Ta3NbAsP3 (Cm)

This crystal was modelled from Nb4AsP3 (Cm; itself made from NbP by substitution) by replacing 75% of the Nb by Ta in an ordered pattern.

We optimised the atoms and lattice with plane-wave r2SCAN in VASP, keeping the symmetry. For comparison we relaxed it with the machine-learned potential PET-OMat-S.

Computing times, on virtual CPUs of a shared server
Method | k-points | One run
r2SCAN (VASP) | 10×10×5 | not given
r2SCAN (GPAW) | 10×10×5 | 5.4 min on 8 CPUs
LAK (VASP) | 10×10×5 | not given
PET-OMat-S | n/a | under 1 s on 1 CPU
One run is the wall time to compute the 8-atom cell from scratch, at fixed geometry with those k-points, plus any analysis of its bands, orbitals and charges, which differs between methods.

The formation energy's elemental references include orthorhombic P.

The crystal is monoclinic, Cm (No. 8), with a = 11.978 Å, b = 3.347 Å, c = 6.737 Å, β = 106.4°. Its sites are P 2a (0.9157, 0, 0.958), 2a (0.1664, 0, 0.834), 2a (0.1678, 0, 0.334); As 2a (0.9186, 0, 0.459); Ta 2a (0.5019, 0, 0.760), 2a (0.7478, 0, 0.628), 2a (0.5029, 0, 0.242); Nb 2a (0.7484, 0, 0.121). Nb has 1 As at 2.60 and 5 P at 2.54 to 2.56 Å.

Formation energy (eV/atom): r2SCAN gives −0.938, PET-OMat-S gives −0.838
Volume per atom (Å³): r2SCAN gives 16.20, PET-OMat-S gives 16.38
Bulk modulus (GPa): PET-OMat-S gives 195

It has no band gap in r2SCAN.

At 0 K, PET-OMat-S finds no imaginary vibration in a supercell of 16 atoms.